Relaxed structures: Ge5SiN8

In Ge5SiN8, every Ge atom was replaced by Zr or Hf. Each began in the structure of Ge5SiN8, and the atoms and the lattice relaxed within its symmetry.

Ge5SiN8 (I-4), relaxed in LDA (VASP):
{"group": "I-4", "cell": {"a": 6.73, "c": 6.674}, "sites": [["Ge", "2c", 0, 0.5, 0.25], ["Ge", "8g", 0.1294, 0.7503, 0.8725], ["N", "8g", 0.0254, 0.2784, 0.0953], ["N", "8g", 0.0256, 0.2134, 0.6469], ["Si", "2b", 0, 0, 0.5]]}

Zr5SiN8 (I-4), unstable to distortion according to a learned potential, relaxed in LDA (VASP):
{"group": "I-4", "cell": {"a": 7.334, "c": 6.614}, "sites": [["N", "8g", 0.0358, 0.7489, 0.1247], ["N", "8g", 0.0416, 0.7797, 0.6041], ["Si", "2b", 0, 0, 0.5], ["Zr", "2c", 0, 0.5, 0.25], ["Zr", "8g", 0.1939, 0.7478, 0.8758]]}

Hf5SiN8 (I-4), unstable to distortion according to a learned potential, relaxed in LDA (VASP):
{"group": "I-4", "cell": {"a": 7.284, "c": 6.506}, "sites": [["Hf", "2c", 0, 0.5, 0.25], ["Hf", "8g", 0.1976, 0.7471, 0.8766], ["N", "8g", 0.0342, 0.7475, 0.1226], ["N", "8g", 0.0426, 0.7784, 0.6053], ["Si", "2b", 0, 0, 0.5]]}

Hf5SiN8 (I-4), unstable to distortion according to a learned potential, relaxed in PBE (CP2K):
{"group": "I-4", "cell": {"a": 7.406, "c": 6.63}, "sites": [["Hf", "2c", 0, 0.5, 0.25], ["Hf", "8g", 0.1946, 0.7469, 0.8776], ["N", "8g", 0.029, 0.7413, 0.1153], ["N", "8g", 0.0398, 0.7827, 0.6111], ["Si", "2b", 0, 0, 0.5]]}
